Relaxed structures: Sn3S2Se4

The amount of Bi in Sn3S2Se4 was varied, by putting it in place of one Se atom (site 3 of 4) in cells of 36 and 9 atoms. In each cell the atoms and the lattice relaxed.

Bi substituting for Se (site 3 of 4) in Sn3S2Se4 (P3m1), 6.25% Bi, relaxed in PBE+D3(BJ) (GPAW):
36
Lattice="7.6714 0 0 -3.8357 6.5031 0.1061 0 0.2786 17.9543" pbc="T T T"
Se 1.918 1.03 1.531
Se 5.754 1.037 1.535
Se 0.015 4.309 1.581
Se 3.821 4.309 1.581
S 1.918 3.092 4.348
S -1.917 3.372 4.33
S 0.022 6.35 4.467
S 3.815 6.35 4.467
Sn -0.156 2.071 5.565
Sn 3.993 2.071 5.565
Sn 1.918 5.213 5.936
Sn -1.917 5.475 6.167
Se 5.754 0.915 7.376
Se 0.087 3.872 7.53
Se 3.75 3.872 7.53
Bi 1.918 1.611 8.628
Se -0.021 0.384 10.322
Se 3.858 0.384 10.322
Se -1.917 3.678 10.414
Se 1.918 3.821 10.463
Sn -0.008 2.572 12.022
Sn 3.845 2.572 12.022
Sn -1.917 5.802 12.088
Sn 1.918 5.764 12.48
Se 1.918 1.457 13.588
Se 5.754 1.55 13.685
Se -0.099 4.652 13.779
Se 3.936 4.652 13.779
S -0.003 0.288 16.411
S 3.84 0.288 16.411
S -1.917 3.525 16.487
S 1.918 3.532 16.47
Sn 0.001 2.425 17.916
Sn 3.836 2.425 17.916
Sn 1.918 5.684 17.941
Sn -1.917 5.677 17.955

Bi substituting for Se (site 3 of 4) in Sn3S2Se4 (P3m1), 25% Bi, relaxed in PBE+D3(BJ) (GPAW):
9
Lattice="3.7629 0 0 -1.8815 3.2588 0 0 0 18.4579" pbc="T T T"
Se 1.881 1.086 1.477
S 0 0 4.198
Sn 0 2.173 5.654
Bi 1.881 1.086 8.484
Se 0 0 10.601
Sn 0 2.173 12.544
Se 1.881 1.086 14.142
S 0 0 16.864
Sn 0 2.173 18.324
